Relaxed structures: K2CrOF5

One point defect at a time was put into K2CrOF5: O vacancy; K vacancy; He interstitial. The perfect cell has 36 atoms. Its lattice was held, and the atoms relaxed.

K2CrOF5 (C2/c), spin-polarized, relaxed in r2SCAN:
{"group": "C2/c", "cell": {"a": 8.47, "b": 7.78, "c": 8.19, "beta": 90.01}, "sites": [["Cr", "4e", 0, 0.2926, 0.25], ["F", "4e", 0, 0.0428, 0.25], ["F", "8f", 0.0001, 0.2662, 0.0269], ["F", "8f", 0.2162, 0.2646, 0.2501], ["K", "8f", 0.2172, 0, 0], ["O", "4e", 0, 0.4936, 0.25]]}

K2CrOF5 (C2/c), spin-polarized, relaxed in PBEsol:
{"group": "C2/c", "cell": {"a": 8.574, "b": 7.849, "c": 8.167, "beta": 90.03}, "sites": [["Cr", "4e", 0, 0.2919, 0.25], ["F", "4e", 0, 0.0436, 0.25], ["F", "8f", 0.0009, 0.2642, 0.4732], ["F", "8f", 0.2137, 0.2647, 0.2491], ["K", "8f", 0.2144, 0, 0.0002], ["O", "4e", 0, 0.4917, 0.25]]}

A neutral O vacancy in K2CrOF5 (C2/c), 36-atom cell, spin-polarized, relaxed in r2SCAN:
35
Lattice="0 7.7796 0 -8.4599 0 -0.4061 3.8385 -3.8898 8.3841" pbc="T T T"
F -4.243 6.128 -0.012
F -0.012 2.08 0.218
F -6.724 2.071 1.725
F -4.328 4.098 1.842
Cr -4.328 5.926 1.842
F -6.191 6.092 1.757
F -2.465 6.092 1.927
F -0.098 0.349 2.045
F -1.931 2.071 1.959
Cr -0.098 2.281 2.045
O -0.098 3.847 2.045
F -4.412 -1.651 3.696
K -6.306 3.916 3.828
F -0.183 2.08 3.872
K -2.004 -0.037 4.016
F -4.435 1.768 4.04
K -2.548 3.916 4.01
K 1.611 -0.036 4.192
F -0.211 -2.076 4.368
O -4.524 0.034 5.918
Cr -4.521 1.595 5.868
F -4.52 3.54 5.865
F -2.694 1.817 5.953
F -2.124 -2.073 6.115
O -0.293 3.924 6.15
Cr -0.296 -2.295 6.2
F -0.297 -0.35 6.204
F 2.112 1.818 6.188
F 1.531 -2.072 6.286
F -4.606 1.813 7.701
F -0.382 -2.122 8.029
K -2.269 0.027 8.059
K -2.813 3.852 8.053
K 1.489 0.026 8.24
K 2.032 3.854 8.283

A neutral K vacancy in K2CrOF5 (C2/c), 36-atom cell, spin-polarized, relaxed in r2SCAN:
35
Lattice="0 7.7796 0 -8.4599 0 -0.4061 3.8385 -3.8898 8.3841" pbc="T T T"
K -6.123 3.89 -0.294
K -1.45 0 -0.07
K -2.373 3.89 -0.114
F -4.251 5.827 -0.003
F -0.031 2.24 0.314
O -4.406 -0.068 1.701
F -6.794 2.258 1.846
F -6.116 5.828 1.792
F -2.498 6.052 1.823
Cr -4.333 6.159 1.761
F -4.214 4.224 1.918
F -1.95 2.1 2.006
Cr -0.137 2.388 2.122
O -0.243 3.947 2.149
F -0.109 0.462 2.151
F -4.338 -1.72 3.6
K -6.225 3.932 3.843
F -0.243 2.185 3.942
K -1.99 -0.043 3.963
F -4.487 1.703 4.03
K 1.646 0.015 4.063
K -2.596 3.875 4.091
F -0.135 5.608 4.386
O -4.657 -0.058 5.816
F -4.525 3.427 5.825
Cr -4.555 1.502 5.853
F -2.748 1.632 5.895
F -2.077 -1.94 6.015
F -0.173 -0.334 6.07
Cr -0.305 -2.269 6.216
F 2.089 1.788 6.2
F 1.527 -2.16 6.33
O -0.381 3.958 6.27
F -4.622 1.65 7.662
F -0.393 -1.935 7.98

A neutral K vacancy in K2CrOF5 (C2/c), 36-atom cell, spin-polarized, relaxed in PBEsol:
35
Lattice="0 7.8488 0 -8.5642 0 -0.4085 3.8893 -3.9244 8.3617" pbc="T T T"
K -6.256 3.922 -0.298
K -1.295 0 -0.062
K -2.432 3.925 -0.116
F -4.374 5.778 -0.006
F -0.019 2.303 0.339
O -4.546 -0.102 1.616
Cr -4.375 6.202 1.739
F -2.539 6.196 1.703
F -6.939 2.398 1.896
F -6.15 5.805 1.859
F -1.969 2.075 1.989
F -4.165 4.288 1.99
Cr -0.18 2.451 2.144
F -0.059 0.515 2.157
O -0.364 4.006 2.162
F -4.29 -1.666 3.574
K -1.948 -0.075 3.911
K -6.237 4.001 3.876
K 1.691 0.043 3.991
F -4.602 1.701 3.992
F -0.311 2.223 3.95
K -2.608 3.88 4.142
F -0.037 5.592 4.394
O -4.827 -0.082 5.767
Cr -4.647 1.473 5.803
F -2.834 1.527 5.817
F -4.526 3.409 5.802
F -2.052 -1.882 5.925
F -0.066 -0.363 5.985
Cr -0.296 -2.277 6.213
F 2.122 1.848 6.193
O -0.475 4.026 6.318
F 1.528 -2.268 6.423
F -4.661 1.621 7.615
F -0.461 -1.855 7.951

A neutral He interstitial in K2CrOF5 (C2/c), 36-atom cell, spin-polarized, relaxed in r2SCAN:
37
Lattice="0 7.7796 0 -8.4599 0 -0.4061 3.8385 -3.8898 8.3841" pbc="T T T"
K -6.612 0.001 -0.312
K -1.832 0.003 -0.084
F -4.24 5.962 0.01
F -0.008 2.074 0.219
F -6.722 2.062 1.72
O -4.33 -0.064 1.842
He -4.312 2.126 1.843
F -4.32 4.256 1.843
F -6.156 5.944 1.76
Cr -4.323 6.157 1.842
F -2.49 5.954 1.925
F -0.089 0.336 2.046
F -1.914 2.062 1.966
Cr -0.088 2.28 2.046
O -0.088 3.843 2.046
F -4.404 -1.817 3.675
K -6.25 3.886 3.809
F -0.168 2.073 3.872
K -2.027 0.002 3.997
K -2.59 3.887 3.988
K 1.653 0.001 4.176
F -4.44 1.796 4.152
F -0.202 5.722 4.274
F -4.517 3.553 5.949
F -2.114 -2.063 6.02
O -4.52 0.043 5.985
Cr -4.519 1.607 5.975
F -2.69 1.825 6.046
Cr -0.285 -2.283 6.094
F -0.285 -0.336 6.12
O -0.285 3.933 6.084
F 1.544 -2.065 6.185
F 2.112 1.826 6.293
F -4.598 1.833 7.795
F -0.366 -2.094 7.917
K -2.214 -0.003 8.08
K 1.445 -0.004 8.261
